Relaxed structures: MgHgSe2

In MgHgSe2, a fraction x of the Hg atoms was replaced by Cd. Every composition used one cell of 8 atoms with 2 of these sites, and the atoms and the lattice relaxed.

MgHgSe2 (I-42d), relaxed in rev-vdW-DF2 (VASP):
{"group": "I-42d", "cell": {"a": 6.063, "c": 12.255}, "sites": [["Hg", "4b", 0, 0, 0.5], ["Mg", "4a", 0, 0, 0], ["Se", "8d", 0.2329, 0.75, 0.125]]}

MgHgSe2 (I-42d), relaxed in BEEF-vdW (VASP):
{"group": "I-42d", "cell": {"a": 6.158, "c": 12.398}, "sites": [["Hg", "4b", 0, 0, 0.5], ["Mg", "4a", 0, 0, 0], ["Se", "8d", 0.2297, 0.75, 0.125]]}

MgHgSe2 (I-42d), relaxed in r2SCAN+rVV10 (VASP):
{"group": "I-42d", "cell": {"a": 6.017, "c": 12.152}, "sites": [["Hg", "4b", 0, 0, 0.5], ["Mg", "4a", 0, 0, 0], ["Se", "8d", 0.2334, 0.75, 0.125]]}

MgHgSe2 (I-42d), relaxed in HISS+SOC (our DFT code):
{"group": "I-42d", "cell": {"a": 6.001, "c": 12.122}, "sites": [["Hg", "4b", 0, 0, 0.5], ["Mg", "4a", 0, 0, 0], ["Se", "8d", 0.2388, 0.75, 0.125]]}

MgHgSe2 (I-42d), relaxed in AM05 (SIESTA):
{"group": "I-42d", "cell": {"a": 5.991, "c": 12.339}, "sites": [["Hg", "4b", 0, 0, 0.5], ["Mg", "4a", 0, 0, 0], ["Se", "8d", 0.2405, 0.75, 0.125]]}

Mg2CdHgSe4 (I-4), relaxed in rev-vdW-DF2 (VASP):
{"group": "I-4", "cell": {"a": 6.057, "c": 12.19}, "sites": [["Cd", "2d", 0, 0.5, 0.75], ["Hg", "2b", 0, 0, 0.5], ["Mg", "2a", 0, 0, 0], ["Mg", "2c", 0, 0.5, 0.25], ["Se", "8g", 0.2347, 0.7525, 0.1261]]}

Mg2CdHgSe4 (I-4), relaxed in BEEF-vdW (VASP):
{"group": "I-4", "cell": {"a": 6.142, "c": 12.329}, "sites": [["Cd", "2d", 0, 0.5, 0.75], ["Hg", "2b", 0, 0, 0.5], ["Mg", "2a", 0, 0, 0], ["Mg", "2c", 0, 0.5, 0.25], ["Se", "8g", 0.232, 0.753, 0.1263]]}

Mg2CdHgSe4 (I-4), relaxed in r2SCAN+rVV10 (VASP):
{"group": "I-4", "cell": {"a": 6.014, "c": 12.09}, "sites": [["Cd", "2d", 0, 0.5, 0.75], ["Hg", "2b", 0, 0, 0.5], ["Mg", "2a", 0, 0, 0], ["Mg", "2c", 0, 0.5, 0.25], ["Se", "8g", 0.2349, 0.7521, 0.126]]}

Mg2CdHgSe4 (I-4), relaxed in HISS+SOC (our DFT code):
{"group": "I-4", "cell": {"a": 6.009, "c": 12.083}, "sites": [["Cd", "2d", 0, 0.5, 0.75], ["Hg", "2b", 0, 0, 0.5], ["Mg", "2a", 0, 0, 0], ["Mg", "2c", 0, 0.5, 0.25], ["Se", "8g", 0.2389, 0.7506, 0.1253]]}

Mg2CdHgSe4 (I-4), relaxed in AM05 (SIESTA):
{"group": "I-4", "cell": {"a": 6.015, "c": 12.194}, "sites": [["Cd", "2d", 0, 0.5, 0.75], ["Hg", "2b", 0, 0, 0.5], ["Mg", "2a", 0, 0, 0], ["Mg", "2c", 0, 0.5, 0.25], ["Se", "8g", 0.2413, 0.7514, 0.1256]]}

MgCdSe2 (I-42d), relaxed in rev-vdW-DF2 (VASP):
{"group": "I-42d", "cell": {"a": 6.049, "c": 12.139}, "sites": [["Cd", "4b", 0, 0, 0.5], ["Mg", "4a", 0, 0, 0], ["Se", "8d", 0.2368, 0.75, 0.125]]}

MgCdSe2 (I-42d), relaxed in BEEF-vdW (VASP):
{"group": "I-42d", "cell": {"a": 6.124, "c": 12.269}, "sites": [["Cd", "4b", 0, 0, 0.5], ["Mg", "4a", 0, 0, 0], ["Se", "8d", 0.2346, 0.75, 0.125]]}

MgCdSe2 (I-42d), relaxed in HISS+SOC (our DFT code):
{"group": "I-42d", "cell": {"a": 6.014, "c": 12.062}, "sites": [["Cd", "4b", 0, 0, 0.5], ["Mg", "4a", 0, 0, 0], ["Se", "8d", 0.2392, 0.75, 0.125]]}

MgCdSe2 (I-42d), relaxed in AM05 (SIESTA):
{"group": "I-42d", "cell": {"a": 6.022, "c": 12.128}, "sites": [["Cd", "4b", 0, 0, 0.5], ["Mg", "4a", 0, 0, 0], ["Se", "8d", 0.2423, 0.75, 0.125]]}
